Relaxed structures: InGa6As7

One point defect at a time was put into InGa6As7: Ga vacancy (site 2 of 2); Cu interstitial. The perfect cell has 28 atoms. Its lattice was held, and the atoms relaxed.

InGa6As7 (R3), relaxed in r2SCAN (VASP):
{"group": "R3", "cell": {"a": 10.719, "c": 9.927}, "sites": [["As", "3a", 0, 0, 0.0223], ["As", "9b", 0.0459, 0.8075, 0.7003], ["As", "9b", 0.1344, 0.4155, 0.0423], ["Ga", "9b", 0.0459, 0.8088, 0.9485], ["Ga", "9b", 0.1413, 0.4289, 0.2893], ["In", "3a", 0, 0, 0.2862]]}

InGa6As7 (R3), relaxed in PBEsol (GPAW):
{"group": "R3", "cell": {"a": 10.744, "c": 9.948}, "sites": [["As", "3a", 0, 0, 0.0237], ["As", "9b", 0.0461, 0.8078, 0.7004], ["As", "9b", 0.1354, 0.4167, 0.0417], ["Ga", "9b", 0.0459, 0.8087, 0.9487], ["Ga", "9b", 0.1416, 0.4288, 0.2891], ["In", "3a", 0, 0, 0.2862]]}

A neutral Ga vacancy (site 2 of 2) in InGa6As7 (R3), 28-atom cell, relaxed in r2SCAN (VASP):
27
Lattice="5.3596 -3.0944 6.6182 -5.3596 -3.0944 6.6182 0 -6.1887 -6.6182" pbc="T T T"
As -0.002 -6.191 -6.382
In -0.016 -6.281 -3.726
Ga 2.29 -5.834 -0.414
Ga -1.542 -4.472 -0.425
As 1.368 -8.01 0.275
As -2.207 -6.745 0.305
As 0.789 -3.98 0.322
Ga 1.519 -7.98 2.744
Ga -1.509 -10.572 2.792
Ga -2.296 -6.622 2.764
Ga 0.732 -3.962 2.81
Ga 4.573 -5.305 2.875
Ga -3.001 -2.663 2.896
As 0.007 -6.201 3.536
As 0.788 -10.175 3.647
As -3.837 -4.879 3.642
As 3.045 -3.509 3.614
As -2.949 -8.803 3.733
As 3.738 -7.456 3.721
As -0.789 -2.384 3.924
Ga 0.837 -10.166 6.14
Ga -3.783 -4.858 6.125
Ga 3.034 -3.466 6.113
In -0.062 -6.097 6.176
As -1.582 -4.081 6.933
As -0.777 -8.497 7.037
As 2.414 -5.7 7.027

A neutral Ga vacancy (site 2 of 2) in InGa6As7 (R3), 28-atom cell, relaxed in PBEsol (GPAW):
27
Lattice="5.3718 -3.1014 6.6323 -5.3718 -3.1014 6.6323 0 -6.2028 -6.6323" pbc="T T T"
As -0.007 -6.208 -6.38
In -0.021 -6.313 -3.727
Ga 2.279 -5.868 -0.402
Ga -1.547 -4.504 -0.425
As 1.277 -8.05 0.249
As -2.143 -6.836 0.267
As 0.791 -3.979 0.33
Ga 1.518 -7.999 2.738
Ga -2.299 -6.641 2.746
Ga -1.511 -10.592 2.771
Ga 0.718 -3.952 2.835
Ga 4.586 -5.318 2.879
Ga -2.988 -2.658 2.907
As 0.005 -6.211 3.562
As -3.836 -4.889 3.64
As 3.052 -3.51 3.618
As 0.787 -10.2 3.658
As -2.968 -8.827 3.738
As 3.751 -7.487 3.719
As -0.791 -2.376 4.031
Ga -3.768 -4.858 6.136
Ga 3.022 -3.466 6.129
Ga 0.861 -10.187 6.166
In -0.077 -6.099 6.203
As -1.542 -4.005 6.902
As -0.779 -8.509 7.04
As 2.411 -5.721 7.038

A neutral Cu interstitial in InGa6As7 (R3), 28-atom cell, relaxed in r2SCAN (VASP):
29
Lattice="5.3596 -3.0944 6.6182 -5.3596 -3.0944 6.6182 0 -6.1887 -6.6182" pbc="T T T"
As 0.009 -6.12 -6.362
In -0.012 -6.113 -3.748
Ga -0.773 -8.318 -0.377
Ga 2.296 -5.693 -0.355
Ga -1.5 -4.34 -0.389
As 1.527 -7.908 0.385
As -2.293 -6.539 0.376
As 0.795 -3.893 0.382
Ga 1.549 -7.882 2.837
Ga -2.293 -6.531 2.832
Ga 0.827 -3.859 2.84
Ga -1.495 -10.541 2.913
Ga -2.977 -2.65 2.902
Ga 4.601 -5.217 2.994
As 0.013 -6.078 3.569
As 0.84 -10.131 3.658
As -3.809 -4.815 3.707
As 3.077 -3.438 3.714
As -2.932 -8.73 3.787
As 3.747 -7.36 3.79
As -0.748 -2.25 3.795
Cu -0.557 -8.295 4.636
Ga 0.808 -10.121 6.16
In 0.022 -6.07 6.243
Ga -3.832 -4.799 6.157
Ga 3.072 -3.441 6.167
As -0.78 -8.455 7.135
As 2.447 -5.634 7.077
As -1.629 -4.253 7.09

A neutral Cu interstitial in InGa6As7 (R3), 28-atom cell, relaxed in PBEsol (GPAW):
29
Lattice="5.3718 -3.1014 6.6323 -5.3718 -3.1014 6.6323 0 -6.2028 -6.6323" pbc="T T T"
As 0.012 -6.132 -6.365
In -0.024 -6.127 -3.761
Ga -0.77 -8.337 -0.38
Ga 2.308 -5.706 -0.362
Ga -1.503 -4.352 -0.387
As 1.533 -7.923 0.388
As -2.295 -6.556 0.379
As 0.799 -3.905 0.383
Ga 1.549 -7.896 2.848
Ga -2.296 -6.553 2.842
Ga 0.835 -3.864 2.846
Ga -1.492 -10.558 2.921
Ga -2.985 -2.657 2.903
Ga 4.616 -5.228 3.003
As 0.014 -6.088 3.59
As 0.846 -10.149 3.671
As -3.813 -4.826 3.72
As 3.091 -3.442 3.725
As -2.959 -8.755 3.787
As 3.762 -7.383 3.796
As -0.746 -2.245 3.798
Cu -0.599 -8.316 4.631
Ga 0.809 -10.137 6.173
Ga -3.835 -4.81 6.178
Ga 3.079 -3.449 6.185
In 0.019 -6.096 6.25
As -0.775 -8.467 7.147
As 2.437 -5.651 7.083
As -1.618 -4.273 7.101
